Relaxed structures: AlBAs2

In AlBAs2, every As atom was replaced by P or Sb. Each began in the structure of AlBAs2, and the atoms and the lattice relaxed within its symmetry.

AlBAs2 (P-3m1), unstable to distortion according to a learned potential, relaxed in PBE+D3(BJ) (Quantum ESPRESSO):
{"group": "P-3m1", "cell": {"a": 3.405, "c": 13.853}, "sites": [["Al", "2c", 0, 0, 0.2893], ["As", "2d", "1/3", "2/3", 0.0979], ["As", "2d", "1/3", "2/3", 0.6013], ["B", "2c", 0, 0, 0.1352]]}

AlBAs2 (P-3m1), unstable to distortion according to a learned potential, relaxed in LDA (SIESTA):
{"group": "P-3m1", "cell": {"a": 3.412, "c": 13.893}, "sites": [["Al", "2c", 0, 0, 0.2904], ["As", "2d", "1/3", "2/3", 0.0986], ["As", "2d", "1/3", "2/3", 0.6018], ["B", "2c", 0, 0, 0.136]]}

AlBP2 (P-3m1), relaxed in PBE+D3(BJ) (Quantum ESPRESSO):
{"group": "P-3m1", "cell": {"a": 3.251, "c": 13.108}, "sites": [["Al", "2c", 0, 0, 0.2993], ["B", "2c", 0, 0, 0.1332], ["P", "2d", "1/3", "2/3", 0.1047], ["P", "2d", "1/3", "2/3", 0.5922]]}

AlBP2 (P-3m1), relaxed in LDA (SIESTA):
{"group": "P-3m1", "cell": {"a": 3.265, "c": 12.438}, "sites": [["Al", "2c", 0, 0, 0.3133], ["B", "2c", 0, 0, 0.1412], ["P", "2d", "1/3", "2/3", 0.1025], ["P", "2d", "1/3", "2/3", 0.5634]]}

AlBSb2 (P-3m1), unstable to distortion according to a learned potential, relaxed in PBE+D3(BJ) (Quantum ESPRESSO):
{"group": "P-3m1", "cell": {"a": 3.676, "c": 14.939}, "sites": [["Al", "2c", 0, 0, 0.2798], ["B", "2c", 0, 0, 0.14], ["Sb", "2d", "1/3", "2/3", 0.0936], ["Sb", "2d", "1/3", "2/3", 0.6045]]}

AlBSb2 (P-3m1), unstable to distortion according to a learned potential, relaxed in LDA (SIESTA):
{"group": "P-3m1", "cell": {"a": 3.68, "c": 14.967}, "sites": [["Al", "2c", 0, 0, 0.28], ["B", "2c", 0, 0, 0.1399], ["Sb", "2d", "1/3", "2/3", 0.0941], ["Sb", "2d", "1/3", "2/3", 0.6056]]}

AlBP2 (P-3m1), held on the lattice of AlBAs2, relaxed in PBE+D3(BJ) (Quantum ESPRESSO):
{"group": "P-3m1", "cell": {"a": 3.404, "c": 13.86}, "sites": [["Al", "2c", 0, 0, 0.2952], ["B", "2c", 0, 0, 0.1321], ["P", "2d", "1/3", "2/3", 0.1103], ["P", "2d", "1/3", "2/3", 0.6118]]}

AlBP2 (P-3m1), held on the lattice of AlBAs2, relaxed in LDA (SIESTA):
{"group": "P-3m1", "cell": {"a": 3.413, "c": 13.891}, "sites": [["Al", "2c", 0, 0, 0.296], ["B", "2c", 0, 0, 0.1333], ["P", "2d", "1/3", "2/3", 0.1101], ["P", "2d", "1/3", "2/3", 0.612]]}
